Relaxed structures: BaSr

In BaSr, every Sr atom was replaced by Ca or Y. Each began in the structure of BaSr, and the atoms and the lattice relaxed within its symmetry.

BaSr (Pmmn), relaxed in PBEsol:
{"group": "Pmmn", "origin": 2, "cell": {"a": 4.264, "b": 6.982, "c": 7.377}, "sites": [["Ba", "2a", 0.25, 0.25, 0.9172], ["Sr", "2b", 0.25, 0.75, 0.581]]}

BaSr (Pmmn), relaxed in r2SCAN:
{"group": "Pmmn", "origin": 2, "cell": {"a": 4.387, "b": 7.242, "c": 7.714}, "sites": [["Ba", "2a", 0.25, 0.25, 0.9112], ["Sr", "2b", 0.25, 0.75, 0.5852]]}

BaCa (Pmmn), relaxed in PBEsol:
{"group": "Pmmn", "origin": 2, "cell": {"a": 4.067, "b": 6.626, "c": 7.102}, "sites": [["Ba", "2a", 0.25, 0.25, 0.9093], ["Ca", "2b", 0.25, 0.75, 0.5833]]}

BaCa (Pmmn), relaxed in r2SCAN:
{"group": "Pmmn", "origin": 2, "cell": {"a": 4.155, "b": 6.838, "c": 7.408}, "sites": [["Ba", "2a", 0.25, 0.25, 0.9026], ["Ca", "2b", 0.25, 0.75, 0.5873]]}

BaY (Pmmn), relaxed in PBEsol:
{"group": "Pmmn", "origin": 2, "cell": {"a": 3.8, "b": 6.04, "c": 6.784}, "sites": [["Ba", "2a", 0.25, 0.25, 0.908], ["Y", "2b", 0.25, 0.75, 0.5748]]}

BaY (Pmmn), relaxed in r2SCAN:
{"group": "Pmmn", "origin": 2, "cell": {"a": 3.845, "b": 6.21, "c": 7.118}, "sites": [["Ba", "2a", 0.25, 0.25, 0.9], ["Y", "2b", 0.25, 0.75, 0.5785]]}

BaCa (Pmmn), held on the lattice of BaSr, relaxed in PBEsol:
{"group": "Pmmn", "origin": 2, "cell": {"a": 4.266, "b": 6.981, "c": 7.375}, "sites": [["Ba", "2a", 0.25, 0.25, 0.9083], ["Ca", "2b", 0.25, 0.75, 0.5841]]}

BaCa (Pmmn), held on the lattice of BaSr, relaxed in r2SCAN:
{"group": "Pmmn", "origin": 2, "cell": {"a": 4.384, "b": 7.238, "c": 7.713}, "sites": [["Ba", "2a", 0.25, 0.25, 0.9025], ["Ca", "2b", 0.25, 0.75, 0.5876]]}
